Relaxed structures: Zr2TiN3

Films of Zr2TiN3 with (110) faces were cut to different thicknesses. Each has the bulk's composition, and bare surfaces. Indices refer to the conventional cell of the ordered crystal (I4/mmm). On the cubic axes of the simpler crystal in which Ti and Zr aren't told apart, (110) is of the type {100}. The in-plane lattice was held at the bulk's, and all atoms relaxed.

Zr2TiN3 (I4/mmm), relaxed in PBE (VASP):
{"group": "I4/mmm", "cell": {"a": 3.187, "c": 13.507}, "sites": [["N", "2a", 0, 0, 0], ["N", "4e", 0, 0, 0.3357], ["Ti", "2b", 0, 0, 0.5], ["Zr", "4e", 0, 0, 0.1608]]}

The (110) surface of Zr2TiN3 (I4/mmm), 4.5 Å film, relaxed in PBE (VASP):
12
Lattice="4.5068 0 0 -2.2534 6.7537 0 0 0 15.2534" pbc="T T F"
N 2.253 0 6.47
N 0 2.199 6.496
N 2.253 4.555 6.496
Zr 2.253 2.189 6.557
Zr 0 4.565 6.557
Ti 0 0 6.685
Ti 2.253 0 8.568
Zr 0 2.189 8.697
Zr 2.253 4.565 8.697
N 0 0 8.784
N 2.253 2.199 8.758
N 0 4.555 8.758

The (110) surface of Zr2TiN3 (I4/mmm), 6.8 Å film, relaxed in PBE (VASP):
18
Lattice="4.5068 0 0 -2.2534 6.7537 0 0 0 17.5068" pbc="T T F"
N 0 2.177 6.403
N 2.253 4.577 6.403
N 2.253 0 6.52
Zr 2.253 2.187 6.597
Zr 0 4.567 6.597
Ti 0 0 6.748
N 0 0 8.753
Ti 2.253 0 8.753
Zr 0 2.237 8.753
N 2.253 2.197 8.753
Zr 2.253 4.517 8.753
N 0 4.557 8.753
Ti 0 0 10.758
Zr 2.253 2.187 10.91
Zr 0 4.567 10.91
N 2.253 0 10.987
N 0 2.177 11.104
N 2.253 4.577 11.104

The (110) surface of Zr2TiN3 (I4/mmm), 9.0 Å film, relaxed in PBE (VASP):
24
Lattice="4.5068 0 0 -2.2534 6.7537 0 0 0 19.7601" pbc="T T F"
N 0 2.192 6.439
N 2.253 4.562 6.439
N 2.253 0 6.583
Zr 2.253 2.189 6.577
Zr 0 4.565 6.577
Ti 0 0 6.762
N 2.253 2.192 8.695
N 0 4.562 8.695
N 0 0 8.782
Ti 2.253 0 8.849
Zr 0 2.213 8.776
Zr 2.253 4.541 8.776
Ti 0 0 10.911
N 2.253 0 10.978
Zr 2.253 2.213 10.984
Zr 0 4.541 10.984
N 0 2.192 11.066
N 2.253 4.562 11.066
Ti 2.253 0 12.998
N 0 0 13.177
Zr 0 2.189 13.183
Zr 2.253 4.565 13.183
N 2.253 2.192 13.321
N 0 4.562 13.321
